Relaxed structures: Fe2GaSb

Biaxial strain was applied to Fe2GaSb in the (001) plane. Positive strain is tensile. Indices refer to the conventional cell of the ordered crystal (P21). The atoms and the rest of the lattice relaxed, so that the only stress is the imposed one.

Fe2GaSb (P21), -0.8% biaxial strain in the (001) plane, spin-polarized, relaxed in PBE (Quantum ESPRESSO):
{"group": "P2_1", "cell": {"a": 4.825, "b": 4.886, "c": 4.927, "beta": 90.41}, "sites": [["Fe", "2a", 0.1451, 0.8605, 0.1283], ["Fe", "2a", 0.3647, 0.1354, 0.6017], ["Ga", "2a", 0.1465, 0.6577, 0.586], ["Sb", "2a", 0.3277, 0.3464, 0.0946]]}

Fe2GaSb (P21), -1.6% biaxial strain in the (001) plane, spin-polarized, relaxed in PBE (Quantum ESPRESSO):
{"group": "P2_1", "cell": {"a": 4.786, "b": 4.847, "c": 4.964, "beta": 90.32}, "sites": [["Fe", "2a", 0.1441, 0.8594, 0.1289], ["Fe", "2a", 0.3644, 0.1379, 0.6025], ["Ga", "2a", 0.1472, 0.6569, 0.5849], ["Sb", "2a", 0.3284, 0.3458, 0.0957]]}

Fe2GaSb (P21), -2.4% biaxial strain in the (001) plane, spin-polarized, relaxed in PBE (Quantum ESPRESSO):
{"group": "P2_1", "cell": {"a": 4.747, "b": 4.807, "c": 5.006, "beta": 90.24}, "sites": [["Fe", "2a", 0.143, 0.8584, 0.1299], ["Fe", "2a", 0.3643, 0.14, 0.6032], ["Ga", "2a", 0.1475, 0.6563, 0.5836], ["Sb", "2a", 0.3292, 0.3452, 0.0967]]}

Fe2GaSb (P21), -2.4% biaxial strain in the (001) plane, other dimensions held, spin-polarized, relaxed in PBE (Quantum ESPRESSO):
{"group": "P2_1", "cell": {"a": 4.747, "b": 4.807, "c": 4.893, "beta": 90.51}, "sites": [["Fe", "2a", 0.1456, 0.8583, 0.1258], ["Fe", "2a", 0.3632, 0.1387, 0.6026], ["Ga", "2a", 0.1475, 0.6578, 0.5861], ["Sb", "2a", 0.3292, 0.3452, 0.0964]]}
